Relaxed structures: Ti2Pt3Se10

In Ti2Pt3Se10, every Ti atom was replaced by Zr or Hf. Each began in the structure of Ti2Pt3Se10, and the atoms and the lattice relaxed within its symmetry.

Hf2Pt3Se10 (P-3m1), held on the lattice of Ti2Pt3Se10, relaxed in PBE+D3(BJ) (VASP):
{"group": "P-3m1", "cell": {"a": 3.675, "c": 26.379}, "sites": [["Hf", "2c", 0, 0, 0.389], ["Pt", "1a", 0, 0, 0], ["Pt", "2c", 0, 0, 0.1831], ["Se", "2d", "1/3", "2/3", 0.05], ["Se", "2d", "1/3", "2/3", 0.2333], ["Se", "2d", "1/3", "2/3", 0.449], ["Se", "2d", "1/3", "2/3", 0.6719], ["Se", "2d", "1/3", "2/3", 0.8666]]}
